MnGeAs2 (P3m1)

MnGeAs2 was built from MnSiAs2 (P3m1; itself made from GaN by substitution) by replacing Si by Ge.

PBE: plane-wave DFT (GPAW), gave the structure
PET-OMat-S: machine-learned potential, relaxed for itself
rSCAN: meta-GGA DFT (VASP), at the PBE geometry

Computing times, on virtual CPUs of a shared server
Method | k-points | One run
PBE (GPAW) | 11×11×5 | 72 s on 2 CPUs
rSCAN (VASP) | 11×11×5 | not given
PET-OMat-S | n/a | under 1 s on 1 CPU
One run is the wall time to compute the 4-atom cell from scratch, at fixed geometry with those k-points, plus any analysis of its bands, orbitals and charges, which differs between methods.

The density of states is a broadened average over interpolated bands, and can be 20% or more from the value at the Fermi level itself. The formation energy's elemental references include antiferromagnetic fcc Mn. Bulk MnGeAs2 (MnGeAs2) was computed with parallel spins. At its relaxed geometry under PBE, one antiparallel start ends within 15 meV per magnetic atom, so the true order is left open.

The crystal is trigonal (P3m1). Its primitive cell in fractional coordinates:
a, b, c = 3.956, 3.956, 6.957 Å; α, β, γ = 90°, 90°, 120°
Ge 0.6667 0.3333 0.0164
Mn 0 0 0.5009
As 0 0 0.8567
As 0.6667 0.3333 0.3761

Property | Method and value
Formation energy (eV/atom) | PBE gives 0.074, PET-OMat-S gives 0.088
Spin moment per atom (μB) | PBE gives 0.96, rSCAN gives 1.04
Volume per atom (Å³) | PBE gives 23.58, PET-OMat-S gives 24.22
Bulk modulus (GPa) | PET-OMat-S gives 52
Density of states within 0.4 eV of E_F (states/eV per atom) | PBE gives 0.46, rSCAN gives 0.34

It has no band gap in PBE, and the states at the Fermi level are mainly Mn d and As p.

At 0 K, PET-OMat-S finds no imaginary vibration in a supercell of 32 atoms. In PBE it is unstable against its elements.